Relaxed structures: ThAl2

A uniaxial stress strained ThAl2 along [0001]. Positive strain is tensile. The atoms and the rest of the lattice relaxed, so that the only stress is the imposed one.

ThAl2 (P6/mmm), relaxed in r2SCAN (our DFT code):
{"group": "P6/mmm", "cell": {"a": 4.403, "c": 4.189}, "sites": [["Al", "2d", "1/3", "2/3", 0.5], ["Th", "1a", 0, 0, 0]]}

ThAl2 (P6/mmm), relaxed in PBEsol (VASP):
{"group": "P6/mmm", "cell": {"a": 4.405, "c": 4.073}, "sites": [["Al", "2d", "1/3", "2/3", 0.5], ["Th", "1a", 0, 0, 0]]}

ThAl2 (P6/mmm), relaxed in LDA+SOC (our DFT code):
{"group": "P6/mmm", "cell": {"a": 4.365, "c": 4.053}, "sites": [["Al", "2d", "1/3", "2/3", 0.5], ["Th", "1a", 0, 0, 0]]}

ThAl2 (P6/mmm), relaxed in r2SCAN+rVV10 (VASP):
{"group": "P6/mmm", "cell": {"a": 4.391, "c": 4.183}, "sites": [["Al", "2d", "1/3", "2/3", 0.5], ["Th", "1a", 0, 0, 0]]}

ThAl2 (P6/mmm), -1.2% uniaxial strain along [0001], relaxed in r2SCAN (our DFT code):
{"group": "P6/mmm", "cell": {"a": 4.417, "c": 4.14}, "sites": [["Al", "2d", "1/3", "2/3", 0.5], ["Th", "1a", 0, 0, 0]]}

ThAl2 (P6/mmm), -1.2% uniaxial strain along [0001], relaxed in PBEsol (VASP):
{"group": "P6/mmm", "cell": {"a": 4.42, "c": 4.024}, "sites": [["Al", "2d", "1/3", "2/3", 0.5], ["Th", "1a", 0, 0, 0]]}

ThAl2 (P6/mmm), -1.2% uniaxial strain along [0001], relaxed in LDA+SOC (our DFT code):
{"group": "P6/mmm", "cell": {"a": 4.382, "c": 4.0}, "sites": [["Al", "2d", "1/3", "2/3", 0.5], ["Th", "1a", 0, 0, 0]]}

ThAl2 (P6/mmm), -1.2% uniaxial strain along [0001], relaxed in r2SCAN+rVV10 (VASP):
{"group": "P6/mmm", "cell": {"a": 4.409, "c": 4.124}, "sites": [["Al", "2d", "1/3", "2/3", 0.5], ["Th", "1a", 0, 0, 0]]}

ThAl2 (P6/mmm), +1.2% uniaxial strain along [0001], relaxed in r2SCAN (our DFT code):
{"group": "P6/mmm", "cell": {"a": 4.39, "c": 4.241}, "sites": [["Al", "2d", "1/3", "2/3", 0.5], ["Th", "1a", 0, 0, 0]]}

ThAl2 (P6/mmm), +1.2% uniaxial strain along [0001], relaxed in PBEsol (VASP):
{"group": "P6/mmm", "cell": {"a": 4.39, "c": 4.121}, "sites": [["Al", "2d", "1/3", "2/3", 0.5], ["Th", "1a", 0, 0, 0]]}

ThAl2 (P6/mmm), +1.2% uniaxial strain along [0001], relaxed in LDA+SOC (our DFT code):
{"group": "P6/mmm", "cell": {"a": 4.352, "c": 4.097}, "sites": [["Al", "2d", "1/3", "2/3", 0.5], ["Th", "1a", 0, 0, 0]]}

ThAl2 (P6/mmm), +1.2% uniaxial strain along [0001], relaxed in r2SCAN+rVV10 (VASP):
{"group": "P6/mmm", "cell": {"a": 4.382, "c": 4.225}, "sites": [["Al", "2d", "1/3", "2/3", 0.5], ["Th", "1a", 0, 0, 0]]}

ThAl2 (P6/mmm), +2.4% uniaxial strain along [0001], relaxed in r2SCAN (our DFT code):
{"group": "P6/mmm", "cell": {"a": 4.377, "c": 4.291}, "sites": [["Al", "2d", "1/3", "2/3", 0.5], ["Th", "1a", 0, 0, 0]]}

ThAl2 (P6/mmm), +2.4% uniaxial strain along [0001], relaxed in PBEsol (VASP):
{"group": "P6/mmm", "cell": {"a": 4.376, "c": 4.17}, "sites": [["Al", "2d", "1/3", "2/3", 0.5], ["Th", "1a", 0, 0, 0]]}

ThAl2 (P6/mmm), +2.4% uniaxial strain along [0001], relaxed in LDA+SOC (our DFT code):
{"group": "P6/mmm", "cell": {"a": 4.338, "c": 4.146}, "sites": [["Al", "2d", "1/3", "2/3", 0.5], ["Th", "1a", 0, 0, 0]]}

ThAl2 (P6/mmm), +2.4% uniaxial strain along [0001], relaxed in r2SCAN+rVV10 (VASP):
{"group": "P6/mmm", "cell": {"a": 4.369, "c": 4.275}, "sites": [["Al", "2d", "1/3", "2/3", 0.5], ["Th", "1a", 0, 0, 0]]}

ThAl2 (P6/mmm), +2.4% uniaxial strain along [0001], other dimensions held, relaxed in r2SCAN (our DFT code):
{"group": "P6/mmm", "cell": {"a": 4.403, "c": 4.291}, "sites": [["Al", "2d", "1/3", "2/3", 0.5], ["Th", "1a", 0, 0, 0]]}

ThAl2 (P6/mmm), +2.4% uniaxial strain along [0001], other dimensions held, relaxed in PBEsol (VASP):
{"group": "P6/mmm", "cell": {"a": 4.405, "c": 4.17}, "sites": [["Al", "2d", "1/3", "2/3", 0.5], ["Th", "1a", 0, 0, 0]]}

ThAl2 (P6/mmm), +2.4% uniaxial strain along [0001], other dimensions held, relaxed in LDA+SOC (our DFT code):
{"group": "P6/mmm", "cell": {"a": 4.367, "c": 4.146}, "sites": [["Al", "2d", "1/3", "2/3", 0.5], ["Th", "1a", 0, 0, 0]]}

ThAl2 (P6/mmm), +2.4% uniaxial strain along [0001], other dimensions held, relaxed in r2SCAN+rVV10 (VASP):
{"group": "P6/mmm", "cell": {"a": 4.395, "c": 4.275}, "sites": [["Al", "2d", "1/3", "2/3", 0.5], ["Th", "1a", 0, 0, 0]]}
